Relaxed structures: GeSiS3

Sheets with different numbers of (100) layers were taken from layered GeSiS3, stacked as in the bulk. Indices refer to the conventional cell of the ordered crystal (P21/c). Each sheet stands free in vacuum, and its atoms and in-plane lattice relaxed.

GeSiS3 (P21/c), relaxed in rVV10:
{"group": "P2_1/c", "cell": {"a": 7.074, "b": 10.375, "c": 6.662, "beta": 106.78}, "sites": [["Ge", "4e", 0.1189, 0.0533, 0.2775], ["S", "4e", 0.0559, 0.6654, 0.9088], ["S", "4e", 0.2248, 0.5235, 0.4392], ["S", "4e", 0.4823, 0.2312, 0.6903], ["Si", "4e", 0.3177, 0.7214, 0.4924]]}

A sheet of GeSiS3 (P21/c), 1 layer, relaxed in r2SCAN+rVV10:
20
Lattice="6.5639 0 0 0 10.5826 0 0 0 20.0115" pbc="T T F"
S 5.662 2.543 6.588
S 2.38 2.748 6.588
Si 0.757 2.396 7.936
Si 4.039 2.895 7.936
S 0.841 0.345 8.56
S 4.123 4.946 8.56
Ge 1.729 5.716 9.156
Ge 5.011 10.158 9.156
S 4.067 1.726 9.684
S 0.785 3.565 9.684
S 5.779 7.018 10.328
S 2.497 8.856 10.328
Ge 1.553 0.424 10.856
Ge 4.835 4.867 10.856
S 2.441 5.637 11.452
S 5.723 10.237 11.452
Si 2.525 7.688 12.075
Si 5.807 8.186 12.075
S 4.183 7.834 13.423
S 0.902 8.04 13.423

A sheet of GeSiS3 (P21/c), 1 layer, relaxed in rVV10:
20
Lattice="6.6638 0 0 0 10.3476 0 0 0 20.0115" pbc="T T F"
S 5.692 2.457 6.483
S 2.36 2.717 6.483
Si 0.717 2.306 7.834
Si 4.049 2.868 7.834
S 0.851 0.242 8.467
S 4.183 4.932 8.467
Ge 1.724 5.713 9.238
Ge 5.056 9.808 9.238
S 4.069 1.718 9.629
S 0.737 3.456 9.629
S 5.927 6.892 10.383
S 2.595 8.63 10.383
Ge 1.607 0.539 10.774
Ge 4.939 4.634 10.774
S 2.48 5.416 11.544
S 5.812 10.105 11.544
Si 2.614 7.48 12.178
Si 5.946 8.041 12.178
S 4.304 7.631 13.529
S 0.972 7.89 13.529

A sheet of GeSiS3 (P21/c), 2 layers, relaxed in r2SCAN+rVV10:
40
Lattice="6.5662 0 0 0 10.4865 0 0 0 26.7823" pbc="T T F"
S 5.657 2.517 6.56
S 2.374 2.726 6.56
Si 0.751 2.366 7.906
Si 4.034 2.878 7.906
S 0.842 0.318 8.536
S 4.125 4.925 8.536
Ge 1.733 5.69 9.163
Ge 5.016 10.039 9.163
S 4.063 1.716 9.661
S 0.78 3.528 9.661
S 5.818 6.955 10.336
S 2.535 8.775 10.336
Ge 1.57 0.458 10.831
Ge 4.853 4.785 10.831
S 2.446 5.558 11.458
S 5.729 10.172 11.458
Si 2.559 7.603 12.079
Si 5.842 8.127 12.079
S 3.608 2.47 13.355
S 0.325 2.774 13.355
S 4.229 7.713 13.428
S 0.946 8.017 13.428
Si 5.279 2.359 14.703
Si 1.996 2.884 14.703
S 5.392 0.314 15.325
S 2.109 4.929 15.325
Ge 6.267 5.702 15.951
Ge 2.984 10.028 15.951
S 2.019 1.711 16.446
S 5.302 3.532 16.446
S 3.775 6.959 17.121
S 0.492 8.771 17.121
Ge 6.105 0.447 17.619
Ge 2.822 4.796 17.619
S 0.429 5.562 18.246
S 3.712 10.168 18.246
Si 0.521 7.609 18.876
Si 3.804 8.121 18.876
S 2.181 7.76 20.222
S 5.464 7.97 20.222

A sheet of GeSiS3 (P21/c), 2 layers, relaxed in rVV10:
40
Lattice="6.6633 0 0 0 10.3405 0 0 0 26.7823" pbc="T T F"
S 5.672 2.457 6.461
S 2.341 2.714 6.461
Si 0.698 2.3 7.811
Si 4.03 2.87 7.811
S 0.835 0.239 8.451
S 4.166 4.931 8.451
Ge 1.715 5.711 9.203
Ge 5.046 9.799 9.203
S 4.056 1.718 9.606
S 0.725 3.453 9.606
S 5.932 6.877 10.372
S 2.601 8.633 10.372
Ge 1.596 0.564 10.771
Ge 4.927 4.606 10.771
S 2.455 5.409 11.516
S 5.786 10.102 11.516
Si 2.619 7.463 12.146
Si 5.95 8.048 12.146
S 3.63 2.392 13.281
S 0.298 2.779 13.281
S 4.324 7.562 13.501
S 0.992 7.949 13.501
Si 5.335 2.292 14.636
Si 2.003 2.878 14.636
S 5.499 0.238 15.266
S 2.167 4.932 15.266
Ge 6.358 5.735 16.012
Ge 3.026 9.776 16.012
S 2.021 1.707 16.41
S 5.353 3.463 16.41
S 3.897 6.888 17.176
S 0.566 8.623 17.176
Ge 6.239 0.541 17.579
Ge 2.907 4.629 17.579
S 0.455 5.409 18.331
S 3.787 10.101 18.331
Si 0.592 7.47 18.971
Si 3.924 8.041 18.971
S 2.281 7.627 20.321
S 5.613 7.884 20.321
